Relaxed structures: Hf6ZrN7

Biaxial strain was applied to Hf6ZrN7 in the (001) plane. Positive strain is tensile. Indices refer to the conventional cell of the ordered crystal (C2/m). On the cubic axes of the simpler crystal in which Zr and Hf aren't told apart, (001) is of the type {311}. The atoms and the rest of the lattice relaxed, so that the only stress is the imposed one.

Hf6ZrN7 (C2/m), +0.8% biaxial strain in the (001) plane, relaxed in r2SCAN (VASP):
{"group": "C2/m", "cell": {"a": 10.703, "b": 3.215, "c": 9.562, "beta": 96.01}, "sites": [["Hf", "4i", 0.0714, 0.5, 0.784], ["Hf", "4i", 0.1421, 0, 0.0703], ["Hf", "4i", 0.2117, 0.5, 0.3573], ["N", "2b", 0, 0.5, 0], ["N", "4i", 0.0721, 0, 0.2811], ["N", "4i", 0.1496, 0.5, 0.5745], ["N", "4i", 0.215, 0, 0.8566], ["Zr", "2c", 0, 0, 0.5]]}

Hf6ZrN7 (C2/m), +0.8% biaxial strain in the (001) plane, relaxed in PBE (VASP):
{"group": "C2/m", "cell": {"a": 10.751, "b": 3.231, "c": 9.606, "beta": 96.03}, "sites": [["Hf", "4i", 0.0715, 0.5, 0.7844], ["Hf", "4i", 0.1423, 0, 0.0706], ["Hf", "4i", 0.2123, 0.5, 0.3573], ["N", "2b", 0, 0.5, 0], ["N", "4i", 0.0719, 0, 0.282], ["N", "4i", 0.1484, 0.5, 0.5739], ["N", "4i", 0.2149, 0, 0.8567], ["Zr", "2c", 0, 0, 0.5]]}

Hf6ZrN7 (C2/m), +1.6% biaxial strain in the (001) plane, relaxed in r2SCAN (VASP):
{"group": "C2/m", "cell": {"a": 10.788, "b": 3.241, "c": 9.518, "beta": 96.3}, "sites": [["Hf", "4i", 0.0711, 0.5, 0.7837], ["Hf", "4i", 0.1419, 0, 0.0701], ["Hf", "4i", 0.2118, 0.5, 0.3571], ["N", "2b", 0, 0.5, 0], ["N", "4i", 0.0725, 0, 0.2811], ["N", "4i", 0.1499, 0.5, 0.5743], ["N", "4i", 0.2151, 0, 0.8567], ["Zr", "2c", 0, 0, 0.5]]}

Hf6ZrN7 (C2/m), +1.6% biaxial strain in the (001) plane, relaxed in PBE (VASP):
{"group": "C2/m", "cell": {"a": 10.836, "b": 3.256, "c": 9.562, "beta": 96.35}, "sites": [["Hf", "4i", 0.0713, 0.5, 0.7842], ["Hf", "4i", 0.1422, 0, 0.0704], ["Hf", "4i", 0.2124, 0.5, 0.3571], ["N", "2b", 0, 0.5, 0], ["N", "4i", 0.0721, 0, 0.282], ["N", "4i", 0.1486, 0.5, 0.5738], ["N", "4i", 0.2149, 0, 0.8568], ["Zr", "2c", 0, 0, 0.5]]}

Hf6ZrN7 (C2/m), +2.4% biaxial strain in the (001) plane, relaxed in r2SCAN (VASP):
{"group": "C2/m", "cell": {"a": 10.873, "b": 3.266, "c": 9.476, "beta": 96.55}, "sites": [["Hf", "4i", 0.0709, 0.5, 0.7834], ["Hf", "4i", 0.1417, 0, 0.0698], ["Hf", "4i", 0.2119, 0.5, 0.357], ["N", "2b", 0, 0.5, 0], ["N", "4i", 0.0728, 0, 0.2812], ["N", "4i", 0.1502, 0.5, 0.5742], ["N", "4i", 0.2151, 0, 0.8568], ["Zr", "2c", 0, 0, 0.5]]}

Hf6ZrN7 (C2/m), +2.4% biaxial strain in the (001) plane, relaxed in PBE (VASP):
{"group": "C2/m", "cell": {"a": 10.922, "b": 3.282, "c": 9.52, "beta": 96.6}, "sites": [["Hf", "4i", 0.071, 0.5, 0.784], ["Hf", "4i", 0.142, 0, 0.0702], ["Hf", "4i", 0.2124, 0.5, 0.357], ["N", "2b", 0, 0.5, 0], ["N", "4i", 0.0724, 0, 0.282], ["N", "4i", 0.1488, 0.5, 0.5738], ["N", "4i", 0.2149, 0, 0.8568], ["Zr", "2c", 0, 0, 0.5]]}

Hf6ZrN7 (C2/m), +2.4% biaxial strain in the (001) plane, other dimensions held, relaxed in r2SCAN (VASP):
{"group": "C2/m", "cell": {"a": 10.873, "b": 3.266, "c": 9.611, "beta": 95.8}, "sites": [["Hf", "4i", 0.071, 0.5, 0.7835], ["Hf", "4i", 0.1417, 0, 0.0701], ["Hf", "4i", 0.2115, 0.5, 0.3572], ["N", "2b", 0, 0.5, 0], ["N", "4i", 0.0724, 0, 0.2808], ["N", "4i", 0.1505, 0.5, 0.5748], ["N", "4i", 0.2151, 0, 0.8567], ["Zr", "2c", 0, 0, 0.5]]}

Hf6ZrN7 (C2/m), +2.4% biaxial strain in the (001) plane, other dimensions held, relaxed in PBE (VASP):
{"group": "C2/m", "cell": {"a": 10.921, "b": 3.282, "c": 9.656, "beta": 95.81}, "sites": [["Hf", "4i", 0.0712, 0.5, 0.7841], ["Hf", "4i", 0.1421, 0, 0.0705], ["Hf", "4i", 0.2122, 0.5, 0.3572], ["N", "2b", 0, 0.5, 0], ["N", "4i", 0.0721, 0, 0.2818], ["N", "4i", 0.1491, 0.5, 0.5741], ["N", "4i", 0.2149, 0, 0.8567], ["Zr", "2c", 0, 0, 0.5]]}
